Orthorhombic CoNi7 from first principles

CoNi7 was derived from CoPd7 (I4/mmm) by replacing Pd by Ag, then replacing Ag by Ni.

We optimised the atoms and lattice with plane-wave r2SCAN, keeping the symmetry. For comparison we relaxed it with the machine-learned potential MACE-MPA-0.

Computing times, on virtual CPUs of a shared AMD EPYC server
Method | k-points | One run
r2SCAN | 6×6×6 | 3.2 min on 2 CPUs
r2SCAN+rVV10 | 6×6×6 | 1.9 min on 2 CPUs
MACE-MPA-0 | n/a | under 1 s on 1 CPU
PBEsol+DMFT (w2dynamics) | 10×10×10 | not given
One run is the wall time to compute the 16-atom cell from scratch, at fixed geometry with those k-points, plus any analysis of its bands, orbitals and charges, which differs between methods. DMFT's k-points and times are for primitive cells, which can have fewer atoms, and one run covers its bands and all the iterations of its loop.

To within 0.02 Å, the relaxed crystal has the higher symmetry I4/mmm. In a test of crystals so near a higher symmetry, about one in twenty had stopped over 1 meV per atom short of its minimum. r2SCAN tends to overstate a metal's moments. The density of states is a broadened average over interpolated bands, and can be 20% or more from the value at the Fermi level itself. The spins were started antiparallel, and another order may lie lower. A review of the runs doubts the formation energy and spin moment per atom from r2SCAN and r2SCAN+rVV10, as the run may have ended in a false, metastable or unconverged electronic or spin state.

{"space_group": "Cmmm (No. 65)", "abc_angstrom": [4.934, 13.937, 4.933], "angles": [90, 90, 90], "sites": [["Co", "2a", 0, 0, 0], ["Ni", "2d", 0, 0, 0.5], ["Ni", "4j", 0, 0.2492, 0.5], ["Ni", "16r", 0.2488, 0.1254, 0.2485], ["Co", "2c", 0, 0.5, 0.5], ["Ni", "2b", 0, 0.5, 0], ["Ni", "4i", 0, 0.2509, 0]]}

Property | r2SCAN | MACE-MPA-0
Formation energy (eV/atom) | 0.041 | 0.000
Spin moment per atom (μB) | 0.62 | n/a
Volume per atom (Å³) | 10.60 | 10.94
Bulk modulus (GPa) | n/a | 218
Density of states within 0.4 eV of E_F (states/eV per atom) | 1.17 | n/a

It has no band gap in r2SCAN, and the states at the Fermi level are mainly Ni d. The hybrid HSE12s in a DFT program has no result, as its electronic state failed the program's own checks. Dynamical mean-field theory (PBEsol+DMFT in w2dynamics; U = 7.3 eV and J = 0.88 eV on Co d; U = 8.5 eV and J = 0.93 eV on Ni d) describes the paramagnet at 600 K. Such results depend on U and J. The paramagnet is a metal whose quasiparticles are damped, so its mass enhancement is rough. It has a mass enhancement of 2.7 and unscreened d moments of up to 1.4 μB.

At 0 K, r2SCAN finds no imaginary vibration at the zone centre. In r2SCAN it is unstable against its elements.